Relaxed structures: ZrTiMoN3

In ZrTiMoN3, every Ti atom was replaced by Al, V or Hf. Each began in the structure of ZrTiMoN3, and the atoms and the lattice relaxed within its symmetry.

ZrTiMoN3 (I4mm), unstable to distortion according to a learned potential, relaxed in r2SCAN (VASP):
{"group": "I4mm", "cell": {"a": 3.112, "c": 13.23}, "sites": [["Mo", "2a", 0, 0, 0.6611], ["N", "2a", 0, 0, 0.1625], ["N", "2a", 0, 0, 0.4981], ["N", "2a", 0, 0, 0.8385], ["Ti", "2a", 0, 0, 0.0108], ["Zr", "2a", 0, 0, 0.329]]}

ZrTiMoN3 (I4mm), unstable to distortion according to a learned potential, relaxed in PBEsol (VASP):
{"group": "I4mm", "cell": {"a": 3.09, "c": 13.089}, "sites": [["Mo", "2a", 0, 0, 0.6616], ["N", "2a", 0, 0, 0.1622], ["N", "2a", 0, 0, 0.4995], ["N", "2a", 0, 0, 0.8382], ["Ti", "2a", 0, 0, 0.0086], ["Zr", "2a", 0, 0, 0.3299]]}

ZrAlMoN3 (I4mm), relaxed in PBEsol (VASP):
{"group": "I4mm", "cell": {"a": 3.049, "c": 13.043}, "sites": [["Al", "2a", 0, 0, 0.0007], ["Mo", "2a", 0, 0, 0.6707], ["N", "2a", 0, 0, 0.1497], ["N", "2a", 0, 0, 0.5046], ["N", "2a", 0, 0, 0.8481], ["Zr", "2a", 0, 0, 0.3261]]}

ZrVMoN3 (I4mm), unstable to distortion according to a learned potential, relaxed in PBEsol (VASP):
{"group": "I4mm", "cell": {"a": 3.024, "c": 13.667}, "sites": [["Mo", "2a", 0, 0, 0.6545], ["N", "2a", 0, 0, 0.165], ["N", "2a", 0, 0, 0.4975], ["N", "2a", 0, 0, 0.8144], ["V", "2a", 0, 0, 0.0246], ["Zr", "2a", 0, 0, 0.344]]}

ZrHfMoN3 (I4mm), unstable to distortion according to a learned potential, relaxed in r2SCAN (VASP):
{"group": "I4mm", "cell": {"a": 3.159, "c": 13.618}, "sites": [["Hf", "2a", 0, 0, 0.0058], ["Mo", "2a", 0, 0, 0.6732], ["N", "2a", 0, 0, 0.1598], ["N", "2a", 0, 0, 0.4997], ["N", "2a", 0, 0, 0.8416], ["Zr", "2a", 0, 0, 0.3199]]}

ZrVMoN3 (I4mm), held on the lattice of ZrTiMoN3, spin-polarized, relaxed in r2SCAN (VASP) (doubtful):
{"group": "I4mm", "cell": {"a": 3.112, "c": 13.229}, "sites": [["Mo", "2a", 0, 0, 0.6543], ["N", "2a", 0, 0, 0.1662], ["N", "2a", 0, 0, 0.4985], ["N", "2a", 0, 0, 0.8347], ["V", "2a", 0, 0, 0.0088], ["Zr", "2a", 0, 0, 0.3374]]}

ZrVMoN3 (I4mm), held on the lattice of ZrTiMoN3, spin-polarized, relaxed in PBEsol (VASP):
{"group": "I4mm", "cell": {"a": 3.09, "c": 13.089}, "sites": [["Mo", "2a", 0, 0, 0.6561], ["N", "2a", 0, 0, 0.1624], ["N", "2a", 0, 0, 0.4997], ["N", "2a", 0, 0, 0.8352], ["V", "2a", 0, 0, 0.0122], ["Zr", "2a", 0, 0, 0.3343]]}
